Relaxed structures: Al8P3As4Sb

One point defect at a time was put into Al8P3As4Sb: P vacancy (site 2 of 3); Sb vacancy. The perfect cell has 64 atoms. Its lattice was held, and the atoms relaxed.

Al8P3As4Sb (Pm), relaxed in r2SCAN:
{"group": "Pm", "cell": {"a": 6.565, "b": 3.995, "c": 13.854, "beta": 90.02}, "sites": [["Al", "1a", 0.5036, 0, 0.6682], ["Al", "1a", 0.5269, 0, 0.1657], ["Al", "1a", 0.9905, 0, 0.8332], ["Al", "1a", 0.9961, 0, 0.3445], ["Al", "1b", 0.4901, 0.5, 0.9086], ["Al", "1b", 0.5011, 0.5, 0.425], ["Al", "1b", 0.9888, 0.5, 0.5884], ["Al", "1b", 0.9979, 0.5, 0.0661], ["As", "1a", 0.1237, 0, 0.6686], ["As", "1a", 0.6242, 0, 0.3388], ["As", "1b", 0.1258, 0.5, 0.425], ["As", "1b", 0.6273, 0.5, 0.0748], ["P", "1a", 0.621, 0, 0.8319], ["P", "1b", 0.1224, 0.5, 0.9066], ["P", "1b", 0.6227, 0.5, 0.5882], ["Sb", "1a", 0.13, 0, 0.1664]]}

Al8P3As4Sb (Pm), relaxed in PBEsol:
{"group": "Pm", "cell": {"a": 6.549, "b": 3.992, "c": 13.834, "beta": 90.02}, "sites": [["Al", "1a", 0.5039, 0, 0.6683], ["Al", "1a", 0.5282, 0, 0.1657], ["Al", "1a", 0.9898, 0, 0.8333], ["Al", "1a", 0.9964, 0, 0.3445], ["Al", "1b", 0.4895, 0.5, 0.9082], ["Al", "1b", 0.5016, 0.5, 0.4254], ["Al", "1b", 0.9883, 0.5, 0.5886], ["Al", "1b", 0.9988, 0.5, 0.0657], ["As", "1a", 0.1238, 0, 0.6687], ["As", "1a", 0.6237, 0, 0.339], ["As", "1b", 0.126, 0.5, 0.4251], ["As", "1b", 0.627, 0.5, 0.0744], ["P", "1a", 0.6206, 0, 0.8321], ["P", "1b", 0.1222, 0.5, 0.906], ["P", "1b", 0.6223, 0.5, 0.5886], ["Sb", "1a", 0.1301, 0, 0.1664]]}

A neutral P vacancy (site 2 of 3) in Al8P3As4Sb (Pm), 64-atom cell, relaxed in r2SCAN:
63
Lattice="-6.5654 7.9901 0.0011 -6.5654 -7.9901 0.0011 6.5632 0 13.8531" pbc="T T T"
Al -6.574 1.998 0.043
As -8.938 1.998 0.948
Al -6.536 -5.993 0.962
As -8.998 -2.006 1.05
Al -6.558 -1.995 0.962
As -2.433 -1.989 1.049
Al -6.558 5.99 0.962
As -2.418 1.998 1.13
Sb -5.781 0.198 2.117
Sb -5.781 3.797 2.117
Al -3.045 -4.024 2.266
Al -9.61 0.029 2.267
Al -3.183 -0.033 2.306
Al -3.183 4.028 2.306
Sb -5.663 -3.988 2.353
Sb 0.902 -0.008 2.352
As -2.45 -4.001 4.679
As -9.016 0.006 4.68
Al -6.568 0.026 4.688
As -2.484 -0.003 4.689
Al -6.568 3.969 4.688
As -2.484 3.998 4.689
Al -6.597 -4.005 4.805
Al -0.032 0.01 4.804
Al -3.279 -5.993 5.874
As -5.754 -1.986 5.893
Al -3.283 -2.01 5.882
As 0.811 -2.009 5.892
As -5.743 1.998 5.872
Al -3.282 1.998 5.894
Al -3.283 6.005 5.882
As 0.814 1.998 5.957
P -2.504 -5.993 8.146
Al -6.665 1.998 8.132
Al -6.652 -2.027 8.198
P -2.498 -2.008 8.153
Al -0.086 -1.968 8.197
P -2.487 1.998 8.157
Al -0.079 1.998 8.241
P -2.498 6.003 8.153
Al -3.314 -4.006 9.249
As 0.797 -4 9.247
As -5.768 0.005 9.248
Al 3.251 0.011 9.248
Al -3.275 -0.005 9.255
Al -3.275 4 9.255
As 0.763 0.025 9.438
As 0.763 3.97 9.438
Al -0.047 -3.98 11.53
P -2.487 -3.947 11.509
Al -6.612 -0.015 11.531
P -2.534 0.002 11.527
P 4.078 -0.048 11.508
P -2.534 3.993 11.527
Al -0.101 0.051 11.822
Al -0.101 3.944 11.822
P 0.736 -5.993 12.569
Al -3.374 -1.962 12.626
P 0.794 -2.042 12.607
Al 3.191 -2.033 12.625
Al -3.418 1.998 12.579
Al 3.782 1.998 12.616
P 0.794 6.037 12.607

A neutral P vacancy (site 2 of 3) in Al8P3As4Sb (Pm), 64-atom cell, relaxed in PBEsol:
63
Lattice="-6.5487 7.9833 0.001 -6.5487 -7.9833 0.001 6.5465 0 13.8334" pbc="T T T"
Al -6.528 -5.987 0.949
As -8.874 1.996 0.929
As -8.976 -2.009 1.043
Al -6.533 -1.991 0.959
As -2.427 -1.983 1.042
Al -6.533 5.983 0.959
As -2.426 1.996 1.136
Sb -5.785 0.229 2.106
Sb -5.785 3.763 2.106
Sb -5.631 -3.988 2.348
Al -3.007 -4.026 2.257
Al -9.556 0.035 2.258
Al -3.187 -0.036 2.31
Sb 0.917 -0.003 2.347
Al -3.187 4.028 2.31
As -2.444 -3.997 4.674
As -8.992 0.005 4.675
Al -6.545 0.026 4.682
As -2.478 -0.003 4.685
Al -6.545 3.966 4.682
As -2.478 3.995 4.685
Al -6.574 -4.003 4.796
Al -0.026 0.011 4.795
Al -3.266 -5.987 5.869
As -5.739 -1.984 5.887
Al -3.271 -2.009 5.879
As 0.81 -2.008 5.886
As -5.725 1.996 5.866
Al -3.268 1.996 5.892
Al -3.271 6 5.879
As 0.813 1.996 5.954
P -2.501 -5.987 8.138
P -2.494 -2.007 8.146
Al -6.652 1.996 8.124
P -2.494 5.998 8.146
Al -6.638 -2.026 8.191
Al -0.089 -1.966 8.19
P -2.482 1.996 8.151
Al -0.081 1.996 8.236
Al -3.309 -4.002 9.234
As 0.794 -3.997 9.238
As -5.754 0.005 9.239
Al -3.263 -0.005 9.246
Al 3.239 0.011 9.233
Al -3.263 3.997 9.246
As 0.757 0.023 9.432
As 0.757 3.969 9.432
Al -0.066 -3.986 11.516
P -2.5 -3.944 11.496
Al -6.614 -0.006 11.517
P -2.515 0.006 11.513
P 4.049 -0.047 11.495
P -2.515 3.986 11.513
Al -0.085 0.052 11.815
Al -0.085 3.94 11.815
P 0.733 -5.987 12.545
Al -3.37 -1.954 12.6
P 0.787 -2.049 12.581
Al 3.178 -2.037 12.599
Al -3.41 1.996 12.555
Al 3.687 1.996 12.604
P 0.787 6.041 12.581
Al 0.033 1.996 13.817

A neutral Sb vacancy in Al8P3As4Sb (Pm), 64-atom cell, spin-polarized, relaxed in r2SCAN:
63
Lattice="-6.5654 7.9901 0.0011 -6.5654 -7.9901 0.0011 6.5632 0 13.8531" pbc="T T T"
Al -6.516 -6.58 0.957
Al -6.639 -2.09 0.962
Al -6.639 2.09 0.962
Al -6.516 6.58 0.957
As -9.109 -1.964 1.077
As -2.401 -1.966 1.06
As -9.109 1.964 1.077
As -2.401 1.966 1.06
Sb -5.768 -4.276 2.212
Sb -5.768 4.276 2.212
Al -3.149 -3.975 2.29
Sb -5.774 0 2.294
Al -3.172 0 2.281
Al -3.149 3.975 2.29
Al -9.888 0 2.38
As -2.347 0 4.626
Al -6.567 -4.008 4.704
As -2.453 -4 4.677
As -9.081 0 4.723
Al 0.133 0 4.715
Al -6.567 4.008 4.704
As -2.453 4 4.677
Al -6.615 0 4.761
As -5.71 -2.005 5.835
As -5.71 2.005 5.835
Al -3.262 -5.968 5.912
Al -3.223 -1.985 5.855
As 0.847 -2.012 5.882
Al -3.223 1.985 5.855
As 0.847 2.012 5.882
Al -3.262 5.968 5.912
Al -6.613 -2.015 8.116
P -2.47 -1.997 8.138
Al -6.613 2.015 8.116
P -2.47 1.997 8.138
P -2.456 -5.985 8.16
Al -0.069 -1.989 8.164
Al -0.069 1.989 8.164
P -2.456 5.985 8.16
As -5.742 0 9.202
Al -3.25 0 9.249
Al -3.251 -3.991 9.272
As 0.816 -3.996 9.282
As 0.823 0 9.285
Al 3.319 0 9.26
Al -3.251 3.991 9.272
As 0.816 3.996 9.282
Al -6.613 0 11.485
P -2.486 0 11.523
P 4.077 0 11.526
P -2.498 -3.993 11.552
Al -0.068 -4.012 11.586
Al -0.063 0 11.576
P -2.498 3.993 11.552
Al -0.068 4.012 11.586
P 0.786 -6.036 12.581
Al -3.376 -1.983 12.586
P 0.785 -2.007 12.607
Al 3.22 -1.987 12.621
Al -3.376 1.983 12.586
P 0.785 2.007 12.607
Al 3.22 1.987 12.621
P 0.786 6.036 12.581

A neutral Sb vacancy in Al8P3As4Sb (Pm), 64-atom cell, spin-polarized, relaxed in PBEsol:
63
Lattice="-6.5487 7.9833 0.001 -6.5487 -7.9833 0.001 6.5465 0 13.8334" pbc="T T T"
Al -6.462 -6.563 0.97
Al -6.66 -2.069 0.962
Al -6.66 2.069 0.962
Al -6.462 6.563 0.97
As -2.369 -1.958 1.06
As -9.136 -1.929 1.099
As -9.136 1.929 1.099
As -2.369 1.958 1.06
Sb -5.757 -4.248 2.199
Sb -5.757 4.248 2.199
Al -3.127 -3.967 2.284
Sb -5.761 0 2.295
Al -3.16 0 2.289
Al -3.127 3.967 2.284
Al -10.071 0 2.413
As -2.279 0 4.603
Al 0.235 0 4.578
Al -6.539 -3.998 4.697
As -2.443 -4.001 4.671
As -9.083 0 4.71
Al -6.539 3.998 4.697
As -2.443 4.001 4.671
Al -6.616 0 4.752
As -5.681 -1.994 5.822
Al -3.188 -1.969 5.835
As -5.681 1.994 5.822
Al -3.188 1.969 5.835
Al -3.253 -5.962 5.914
As 0.844 -2.001 5.857
As 0.844 2.001 5.857
Al -3.253 5.962 5.914
Al -6.589 -2.014 8.102
P -2.465 -1.993 8.126
Al -0.071 -1.98 8.143
Al -6.589 2.014 8.102
P -2.465 1.993 8.126
Al -0.071 1.98 8.143
P -2.443 -5.978 8.156
P -2.443 5.978 8.156
As -5.725 0 9.194
Al -3.235 0 9.239
Al 3.319 0 9.247
Al -3.236 -3.986 9.26
As 0.816 -3.987 9.27
As 0.826 0 9.271
Al -3.236 3.986 9.26
As 0.816 3.987 9.27
P -2.497 -3.989 11.544
Al -6.605 0 11.474
P -2.48 0 11.513
P 4.06 0 11.516
P -2.497 3.989 11.544
Al -0.074 -4.002 11.575
Al -0.065 0 11.561
Al -0.074 4.002 11.575
P 0.781 -6.031 12.563
Al -3.369 -1.98 12.575
P 0.777 -2.001 12.596
Al 3.21 -1.984 12.608
Al -3.369 1.98 12.575
P 0.777 2.001 12.596
Al 3.21 1.984 12.608
P 0.781 6.031 12.563
